RuRhGa2 (P4/mmm)

RuRhGa2 was built from RuRhAl2 (P4/mmm; itself made from RuAl by substitution) by replacing Al by Ga.

The geometry is from PBEsol (Quantum ESPRESSO, 50 Ry cutoff) under symmetry constraints. Single-point runs followed with r2SCAN (VASP). Values from the machine-learned potential PET-OMat-S and PBE (VASP) follow a separate relaxation.

Computing times, on virtual CPUs of a shared server
Method | k-points | One run
PBEsol (Quantum ESPRESSO) | 8×8×12 | 57 s on 4 CPUs
PBE (VASP) | 8×8×12 | not given
r2SCAN (VASP) | 8×8×12 | not given
PET-OMat-S | n/a | under 1 s on 1 CPU
One run is the wall time to compute the 4-atom cell from scratch, at fixed geometry with those k-points, plus any analysis of its bands, orbitals and charges, which differs between methods.

The density of states is a broadened average over interpolated bands, and can be 20% or more from the value at the Fermi level itself. The Fermi velocity is from interpolated bands, which at times puts it 10 to 20% too low.

{"space_group": "P4/mmm (No. 123)", "abc_angstrom": [4.213, 4.213, 3.004], "angles": [90, 90, 90], "sites": [["Ga", "2f", 0, 0.5, 0], ["Ru", "1b", 0, 0, 0.5], ["Rh", "1d", 0.5, 0.5, 0.5]]}

At 0 K, PET-OMat-S finds no imaginary vibration in a supercell of 64 atoms.

Property | Method and value
Formation energy (eV/atom) | PBEsol gives −0.550, PET-OMat-S gives −0.499, PBE gives −0.501
Volume per atom (Å³) | PBEsol gives 13.33, PET-OMat-S gives 13.91, PBE gives 13.89
Bulk modulus (GPa) | PET-OMat-S gives 189
Density of states at E_F (states/eV per atom) | PBEsol gives 0.35, r2SCAN gives 0.29, PBE gives 0.38
Mean Fermi velocity (10⁵ m/s) | PBEsol gives 6.0, r2SCAN gives 7.3, PBE gives 5.7

It has no band gap in PBEsol, and the states at the Fermi level are mainly Ru d and Rh d.